Relaxed structures: Ga4Se3S

One point defect at a time was put into Ga4Se3S: S vacancy; Ga-on-S antisite. The perfect cell has 32 atoms. Its lattice was held, and the atoms relaxed.

A neutral Ga-on-S antisite in Ga4Se3S (P3m1), 32-atom cell, relaxed in PBE+D3(BJ) (GPAW):
{"group": "P3m1", "cell": {"a": 7.47, "c": 15.829}, "sites": [["Ga", "1a", 0, 0, 0.3991], ["Ga", "1a", 0, 0, 0.6699], ["Ga", "1a", 0, 0, 0.8243], ["Ga", "1b", "1/3", "2/3", 0.179], ["Ga", "1b", "1/3", "2/3", 0.3348], ["Ga", "3d", 0.3389, 0.1694, 0.1806], ["Ga", "3d", 0.3475, 0.1738, 0.3372], ["Ga", "3d", 0.5001, 0.0003, 0.6662], ["Ga", "3d", 0.5008, 0.0016, 0.8216], ["S", "3d", 0.0016, 0.5008, 0.4026], ["Se", "1a", 0, 0, 0.1074], ["Se", "1b", "1/3", "2/3", 0.591], ["Se", "1b", "1/3", "2/3", 0.8967], ["Se", "3d", 0.0013, 0.5006, 0.102], ["Se", "3d", 0.3293, 0.1646, 0.5903], ["Se", "3d", 0.3347, 0.1673, 0.899]]}
